AuInSb (R-3m)

This crystal was derived from AuInSn (R-3m; itself made from AuIn2 by substitution) by replacing Sn by Sb.

How was it computed?
We optimised the atoms and lattice with plane-wave PBEsol in our DFT code, keeping the symmetry. For comparison we relaxed it with the machine-learned potential MACE-MPA-0.

Computing times, on virtual CPUs of a shared AMD EPYC server
Method | k-points | One run
PBEsol (our DFT code) | 10×10×10 | 58 s on 1 CPU
v2-sregTM (VASP) | 10×10×10 | not given
HSE06 (our DFT code) | 8×8×8 | 51 s on 12 CPUs
MACE-MPA-0 | n/a | under 1 s on 1 CPU
One run is the wall time to compute the 6-atom cell from scratch, at fixed geometry with those k-points, plus any analysis of its bands, orbitals and charges, which differs between methods.

PBEsol: This metal's shear constants change too much with the k-mesh or smearing to give. The density of states is a broadened average over interpolated bands, and can be 20% or more from the value at the Fermi level itself.

Where are the atoms?
The crystal is trigonal (R-3m). Its primitive cell in extended XYZ format, in Å:
6
Lattice="-4.7216 0 0 2.3608 -4.089 0 2.3608 1.363 7.6138" pbc="T T T"
In 0 0 2.876
In 0 -2.726 4.738
Sb 2.361 -1.363 6.599
Sb -2.361 -1.363 1.015
Au 0 0 5.668
Au 0 -2.726 1.946

What does the calculation predict?
Property | PBEsol | MACE-MPA-0
Formation energy (eV/atom) | −0.106 | −0.106
Volume per atom (Å³) | 24.50 | 25.95
Bulk modulus (GPa) | 79 | 63
Density of states at E_F (states/eV per atom) | 0.40 | n/a
Highest phonon at Γ (cm⁻¹) | 129 | 118

It has no band gap in PBEsol. It has none in HSE06 either. r2SCAN in our DFT code has no result, as it relaxes the crystal to another structure.

What is known of its stability?
At 0 K, PBEsol finds no imaginary vibration at the zone centre.